Crystal record: Sn6GaBi (P4/mmm)

This crystal was derived from In6GaBi (P4/mmm) by replacing In by Sn.

Method
Structure relaxed by PBEsol in the program VASP. Also run on that structure: GAM (VASP). Relaxed separately: the machine-learned potential MACE-MPA-0 and r2SCAN (VASP).

Computing times, on virtual CPUs of a shared Intel Xeon server
Method | k-points | One run
PBEsol (VASP) | 8×8×4 | 1.8 min on 2 CPUs
GAM (VASP) | 8×8×4 | 4.4 min on 1 CPU
r2SCAN (VASP) | 8×8×4 | 2.1 min on 8 CPUs
MACE-MPA-0 | n/a | under 1 s on 1 CPU
One run is the wall time to compute the 8-atom cell from scratch, at fixed geometry with those k-points, plus any analysis of its bands, orbitals and charges, which differs between methods.

A machine-learned potential finds that this structure, once disturbed, distorts and gains at least 19 meV per atom. Optical values are for the mean permittivity over polarisations, from direct transitions, broadened by 0.1 eV or more, and lack excitons, local fields and phonons. They have a k-mesh of their own (12×12×6), which can leave them a few per cent off. Free electrons have Gaussian fillings of 0.2 eV here, and an assumed damping of 0.1 eV. In tests on known metals, the reflectance of orange or red light was typically 5 points off, but up to 30 in coloured ones such as copper and gold. In tests on known crystals, the index and extinction at 193 nm were typically 0.1 off, and at times 0.6. GAM is a nonseparable gradient functional of the Minnesota family, made for molecules, including those with transition metals. The density of states is a broadened average over interpolated bands, and can be 20% or more from the value at the Fermi level itself.

Structure
The crystal is tetragonal (P4/mmm). Its primitive cell in JSON:
{"lattice_angstrom": [[0.0, 0.0, 4.8749], [-4.8749, 0.0, 0.0], [0.0, -8.7654, 0.0]], "species": ["Ga", "Sn", "Sn", "Sn", "Sn", "Sn", "Sn", "Bi"], "fractional": [[0.5, 0.5, 0.0], [0.0, 0.0, 0.0], [0.0, 0.0, 0.5], [0.0, 0.5, 0.2347], [0.0, 0.5, 0.7653], [0.5, 0.0, 0.2347], [0.5, 0.0, 0.7653], [0.5, 0.5, 0.5]]}

Properties
Property | PBEsol | MACE-MPA-0 | r2SCAN | GAM
Formation energy (eV/atom) | 0.022 | 0.055 | 0.243 | n/a
Volume per atom (Å³) | 26.04 | 27.14 | 26.87 | n/a
Reflectance at 589 nm (%) | 84.5 | n/a | 83.2 | 89.7
Refractive index at 589 nm | 1.96 | n/a | 2.10 | 1.40
Extinction coefficient at 193 nm | 2.05 | n/a | 2.10 | 2.13
Density of states within 0.4 eV of E_F (states/eV per atom) | 0.56 | n/a | 0.55 | 0.56

It has no band gap in PBEsol.

Stability
At 0 K, MACE-MPA-0 finds almost no stiffness against one strain. In PBEsol it is unstable against its elements.